Relaxed structures: Al2O3

In Al2O3, a fraction x of the Al atoms was replaced by Ga. Every composition used one cell of 10 atoms with 4 of these sites, and the atoms and the lattice relaxed.

Al3GaO6 (Pm), relaxed in PBEsol (VASP):
{"group": "Pm", "cell": {"a": 5.286, "b": 3.043, "c": 6.068, "beta": 106.87}, "sites": [["Al", "1a", 0.3062, 0, 0.9181], ["Al", "1a", 0.8065, 0, 0.4207], ["Al", "1b", 0.8071, 0.5, 0.9209], ["Ga", "1b", 0.3065, 0.5, 0.4199], ["O", "1a", 0.184, 0, 0.5825], ["O", "1a", 0.4276, 0, 0.2504], ["O", "1a", 0.9756, 0, 0.923], ["O", "1b", 0.47, 0.5, 0.9101], ["O", "1b", 0.7048, 0.5, 0.5856], ["O", "1b", 0.9056, 0.5, 0.251]]}

AlGaO3 (Pm), relaxed in PBEsol (VASP):
{"group": "Pm", "cell": {"a": 5.352, "b": 3.081, "c": 6.137, "beta": 106.87}, "sites": [["Al", "1a", 0.308, 0, 0.9186], ["Al", "1a", 0.8069, 0, 0.4218], ["Ga", "1b", 0.3068, 0.5, 0.4195], ["Ga", "1b", 0.8052, 0.5, 0.9217], ["O", "1a", 0.1859, 0, 0.5809], ["O", "1a", 0.4291, 0, 0.2501], ["O", "1a", 0.9843, 0, 0.9222], ["O", "1b", 0.4599, 0.5, 0.9092], ["O", "1b", 0.6999, 0.5, 0.5788], ["O", "1b", 0.9079, 0.5, 0.2591]]}

AlGa3O6 (Pm), relaxed in PBEsol (VASP):
{"group": "Pm", "cell": {"a": 5.427, "b": 3.115, "c": 6.204, "beta": 106.88}, "sites": [["Al", "1a", 0.8072, 0, 0.4211], ["Ga", "1a", 0.3089, 0, 0.9251], ["Ga", "1b", 0.3082, 0.5, 0.4256], ["Ga", "1b", 0.8076, 0.5, 0.9224], ["O", "1a", 0.1803, 0, 0.5723], ["O", "1a", 0.4314, 0, 0.2594], ["O", "1a", 0.9761, 0, 0.9211], ["O", "1b", 0.4666, 0.5, 0.9001], ["O", "1b", 0.7027, 0.5, 0.5778], ["O", "1b", 0.9051, 0.5, 0.257]]}
